Relaxed structures: Ba2ScBiO6

In Ba2ScBiO6, one Bi atom in 4 was replaced by Sn, Sb or Hf. All runs used one cell of 40 atoms, in which the atoms and the lattice relaxed.

Sn substituting for Bi in Ba2ScBiO6 (Fm-3m), 1 in 4, spin-polarized, relaxed in r2SCAN:
{"group": "Pm-3m", "cell": {"a": 8.368}, "sites": [["Ba", "8g", 0.2469, 0.2469, 0.2469], ["Bi", "3c", 0, 0.5, 0.5], ["O", "6e", 0, 0, 0.2485], ["O", "6f", 0.2495, 0.5, 0.5], ["O", "12h", 0, 0.2502, 0.5], ["Sc", "1b", 0.5, 0.5, 0.5], ["Sc", "3d", 0, 0, 0.5], ["Sn", "1a", 0, 0, 0]]}

Sn substituting for Bi in Ba2ScBiO6 (Fm-3m), 1 in 4, spin-polarized, relaxed in PBEsol:
{"group": "Pm-3m", "cell": {"a": 8.328}, "sites": [["Ba", "8g", 0.2465, 0.2465, 0.2465], ["Bi", "3c", 0, 0.5, 0.5], ["O", "6e", 0, 0, 0.2495], ["O", "6f", 0.2506, 0.5, 0.5], ["O", "12h", 0, 0.2491, 0.5], ["Sc", "1b", 0.5, 0.5, 0.5], ["Sc", "3d", 0, 0, 0.5], ["Sn", "1a", 0, 0, 0]]}

Sb substituting for Bi in Ba2ScBiO6 (Fm-3m), 1 in 4, relaxed in r2SCAN:
{"group": "Pm-3m", "cell": {"a": 8.344}, "sites": [["Ba", "8g", 0.2482, 0.2482, 0.2482], ["Bi", "3c", 0, 0.5, 0.5], ["O", "6e", 0, 0, 0.2411], ["O", "6f", 0.2495, 0.5, 0.5], ["O", "12h", 0, 0.2491, 0.5], ["Sb", "1a", 0, 0, 0], ["Sc", "1b", 0.5, 0.5, 0.5], ["Sc", "3d", 0, 0, 0.5]]}

Sb substituting for Bi in Ba2ScBiO6 (Fm-3m), 1 in 4, relaxed in PBEsol:
{"group": "Pm-3m", "cell": {"a": 8.305}, "sites": [["Ba", "8g", 0.2482, 0.2482, 0.2482], ["Bi", "3c", 0, 0.5, 0.5], ["O", "6e", 0, 0, 0.2425], ["O", "6f", 0.2505, 0.5, 0.5], ["O", "12h", 0, 0.2481, 0.5], ["Sb", "1a", 0, 0, 0], ["Sc", "1b", 0.5, 0.5, 0.5], ["Sc", "3d", 0, 0, 0.5]]}

Sb substituting for Bi in Ba2ScBiO6 (Fm-3m), 1 in 4, relaxed in HSE06:
{"group": "Pm-3m", "cell": {"a": 8.317}, "sites": [["Ba", "8g", 0.2482, 0.2482, 0.2482], ["Bi", "3c", 0, 0.5, 0.5], ["O", "6e", 0, 0, 0.2408], ["O", "6f", 0.2486, 0.5, 0.5], ["O", "12h", 0, 0.25, 0.5], ["Sb", "1a", 0, 0, 0], ["Sc", "1b", 0.5, 0.5, 0.5], ["Sc", "3d", 0, 0, 0.5]]}

Hf substituting for Bi in Ba2ScBiO6 (Fm-3m), 1 in 4, spin-polarized, relaxed in r2SCAN:
{"group": "Pm-3m", "cell": {"a": 8.379}, "sites": [["Ba", "8g", 0.2481, 0.2481, 0.2481], ["Bi", "3c", 0, 0.5, 0.5], ["Hf", "1a", 0, 0, 0], ["O", "6e", 0, 0, 0.2492], ["O", "6f", 0.2495, 0.5, 0.5], ["O", "12h", 0, 0.2504, 0.5], ["Sc", "1b", 0.5, 0.5, 0.5], ["Sc", "3d", 0, 0, 0.5]]}

Hf substituting for Bi in Ba2ScBiO6 (Fm-3m), 1 in 4, spin-polarized, relaxed in PBEsol:
{"group": "Pm-3m", "cell": {"a": 8.336}, "sites": [["Ba", "8g", 0.2474, 0.2474, 0.2474], ["Bi", "3c", 0, 0.5, 0.5], ["Hf", "1a", 0, 0, 0], ["O", "6e", 0, 0, 0.2495], ["O", "6f", 0.2506, 0.5, 0.5], ["O", "12h", 0, 0.2492, 0.5], ["Sc", "1b", 0.5, 0.5, 0.5], ["Sc", "3d", 0, 0, 0.5]]}
